Crystal record: Co3Ni4 (C2/m)

Co3Ni4 was built from Rh3Ni4 (C2/m) by replacing Rh by Co.

r2SCAN: meta-GGA DFT (VASP), gave the structure
PBEsol: plane-wave DFT (VASP), relaxed for itself
PBEsol+SOC: plane-wave DFT (VASP), at the r2SCAN geometry
PET-OMat-S: machine-learned potential, relaxed for itself

Computing times, on virtual CPUs of a shared Intel Xeon server
Method | k-points | One run
r2SCAN (VASP) | 11×11×6 | not given
PBEsol (VASP) | 11×11×6 | not given
PBEsol+SOC (VASP) | 11×11×6 | not given
mBEEF (VASP) | 11×11×6 | not given
PET-OMat-S | n/a | under 1 s on 1 CPU
PBEsol+DMFT (w2dynamics) | 10×10×6 | 14 min on 16 CPUs
One run is the wall time to compute the 7-atom cell from scratch, at fixed geometry with those k-points, plus any analysis of its bands, orbitals and charges, which differs between methods. DMFT's k-points and times are for primitive cells, which can have fewer atoms, and one run covers its bands and all the iterations of its loop.

r2SCAN tends to overstate a metal's moments. The density of states is a broadened average over interpolated bands, and can be 20% or more from the value at the Fermi level itself. The spins were started parallel, and another order may lie lower.

data_Co3Ni4
_symmetry_space_group_name_H-M 'C2/m'
_symmetry_Int_Tables_number 12
_cell_length_a 7.878
_cell_length_b 3.534
_cell_length_c 5.368
_cell_angle_alpha 90
_cell_angle_beta 95.92
_cell_angle_gamma 90
loop_
_atom_site_label
_atom_site_fract_x
_atom_site_fract_y
_atom_site_fract_z
Ni1 0.1438 0 0.4276
Ni2 0.7141 0 0.1411
Co1 0 0 0
Co2 0.4303 0 0.2866

Property | Method and value
Formation energy (eV/atom) | r2SCAN gives −0.014, PBEsol gives 0.000, PET-OMat-S gives 0.000
Spin moment per atom (μB) | r2SCAN gives 1.20, PBEsol gives 1.06, PBEsol+SOC gives 1.08
Volume per atom (Å³) | r2SCAN gives 10.62, PBEsol gives 10.36, PET-OMat-S gives 10.79
Bulk modulus (GPa) | PET-OMat-S gives 186
Density of states at E_F (states/eV per atom) | r2SCAN gives 0.86, PBEsol gives 1.09, PBEsol+SOC gives 1.14

It has no band gap in r2SCAN, and the states at the Fermi level are mainly Ni d and Co d. Dynamical mean-field theory (PBEsol+DMFT in w2dynamics; U = 7.3 eV and J = 0.88 eV on Co d; U = 8.5 eV and J = 0.93 eV on Ni d) describes the paramagnet at 600 K. Such results depend on U and J. The paramagnet is a metal whose quasiparticles are damped, so its mass enhancement is rough. It has a mass enhancement of 2.8 and unscreened d moments of up to 1.2 μB.

At 0 K, PET-OMat-S finds no imaginary vibration in a supercell of 56 atoms.